Relaxed structures: PbSiP2

Hydrostatic pressure was applied to PbSiP2. The atoms and the lattice relaxed at each pressure.

PbSiP2 (R3m), unstable to distortion according to a learned potential, relaxed in rev-vdW-DF2 (Quantum ESPRESSO):
{"group": "R3m", "cell": {"a": 3.765, "c": 25.744}, "sites": [["P", "3a", 0, 0, 0.3557], ["P", "3a", 0, 0, 0.9001], ["Pb", "3a", 0, 0, 0.5083], ["Si", "3a", 0, 0, 0.9859]]}

PbSiP2 (R3m), at 1 GPa, relaxed in rev-vdW-DF2 (Quantum ESPRESSO):
{"group": "R3m", "cell": {"a": 3.737, "c": 25.186}, "sites": [["P", "3a", 0, 0, 0.1005], ["P", "3a", 0, 0, 0.6424], ["Pb", "3a", 0, 0, 0.4941], ["Si", "3a", 0, 0, 0.013]]}

PbSiP2 (R3m), at 2 GPa, relaxed in rev-vdW-DF2 (Quantum ESPRESSO):
{"group": "R3m", "cell": {"a": 3.705, "c": 24.844}, "sites": [["P", "3a", 0, 0, 0.1008], ["P", "3a", 0, 0, 0.6409], ["Pb", "3a", 0, 0, 0.4961], ["Si", "3a", 0, 0, 0.0122]]}

PbSiP2 (R3m), at 3 GPa, relaxed in rev-vdW-DF2 (Quantum ESPRESSO):
{"group": "R3m", "cell": {"a": 3.683, "c": 24.594}, "sites": [["P", "3a", 0, 0, 0.36], ["P", "3a", 0, 0, 0.899], ["Pb", "3a", 0, 0, 0.5027], ["Si", "3a", 0, 0, 0.9882]]}
